W3AgS3 (P63/m)

This crystal was modelled from Mo3AgS3 (P63/m; itself made from Mo3AgSe3 by substitution) by replacing Mo by W.

We optimised the atoms and lattice with plane-wave LDA in VASP, keeping the symmetry. For comparison we relaxed it with the machine-learned potential PET-MAD-S 1.6.

Computing times, on virtual CPUs of a shared server
Method | k-points | One run
LDA (VASP) | 5×5×7 | 4.4 min on 1 CPU
SCAN (VASP) | 5×5×7 | 7.6 min on 1 CPU
PET-MAD-S 1.6 | n/a | under 1 s on 1 CPU
One run is the wall time to compute the 14-atom cell from scratch, at fixed geometry with those k-points, plus any analysis of its bands, orbitals and charges, which differs between methods.

A machine-learned potential finds that this structure, once disturbed, distorts and gains at least 30 meV per atom. The formation energy's elemental references include the S8 molecule.

Formation energy (eV/atom): LDA gives −0.332, PET-MAD-S 1.6 gives −0.272
Volume per atom (Å³): LDA gives 16.79, PET-MAD-S 1.6 gives 18.11

It has no band gap in LDA.

At 0 K, PET-MAD-S 1.6 finds it unstable against strain.

{"space_group": "P63/m (No. 176)", "abc_angstrom": [7.838, 7.838, 4.418], "angles": [90, 90, 120], "sites": [["S", "6h", 0.4059, 0.2874, 0.25], ["W", "6h", 0.0666, 0.223, 0.25], ["Ag", "2c", 0.3333, 0.6667, 0.25]]}